Computed properties of BaCuScSe3 (P21/m)

This crystal was derived from BaCuBiSe3 (P21/m) by replacing Bi by Sc.

The geometry is from PBEsol (our DFT code, 420 eV cutoff) under symmetry constraints. Single-point runs followed with the hybrid HSE06 (VASP).

Computing times, on virtual CPUs of a shared AMD EPYC server
Method | k-points | One run
PBEsol (our DFT code) | 3×7×3 | 55 s on 1 CPU
r2SCAN (our DFT code) | 3×7×3 | 84 s on 1 CPU
HSEsol (our DFT code) | 2×4×2 | 65 s on 2 CPUs
HSE06 (VASP) | 2×4×2 | not given
One run is the wall time to compute the 12-atom cell from scratch, at fixed geometry with those k-points, plus any analysis of its bands, orbitals and charges, which differs between methods.

For the thermal conductivity, force constants were fitted to randomly displaced supercells, with k-meshes of their own, for the phonons' Boltzmann equation with three-phonon, four-phonon and isotope scattering. The crystal is perfect, ordered and at its 0 K volume, and conduction and scattering by electrons are left out. With r2SCAN or PBEsol, half of about 90 measured crystals came within a fifth and nine in ten within a factor of 2, not counting the softest and most anharmonic, for which no value is given. Heat that tunnels between modes is added, by Wigner's formula. A learned potential lacks long-range dipole forces, and is typically 10 to 25% from DFT.

The crystal is monoclinic (P21/m). Its primitive cell in extended XYZ format, in Å:
12
Lattice="8.382 0 -0.315 0 3.9956 0 -2.3785 0 8.7118" pbc="T T T"
Cu -0.732 2.997 5.128
Cu 6.736 0.999 3.269
Se -1.129 2.997 7.522
Se 7.132 0.999 0.875
Se 2.532 2.997 7.167
Se 3.471 0.999 1.23
Se 5.377 2.997 3.793
Se 0.626 0.999 4.604
Ba 1.125 2.997 2.125
Ba 4.879 0.999 6.272
Sc 5.314 2.997 1.137
Sc 0.689 0.999 7.26

Property | PBEsol | HSE06
Band gap (eV) | 0.29 | 1.22
Formation energy (eV/atom) | −1.509 | n/a
Volume per atom (Å³) | 24.06 | n/a
Mean lattice thermal conductivity at 300 K (W/(m K)) | 2.00 | n/a

The PBEsol gap is so narrow that the bands may be crossed or inverted.

At 0 K, PBEsol finds no imaginary vibration at the zone centre.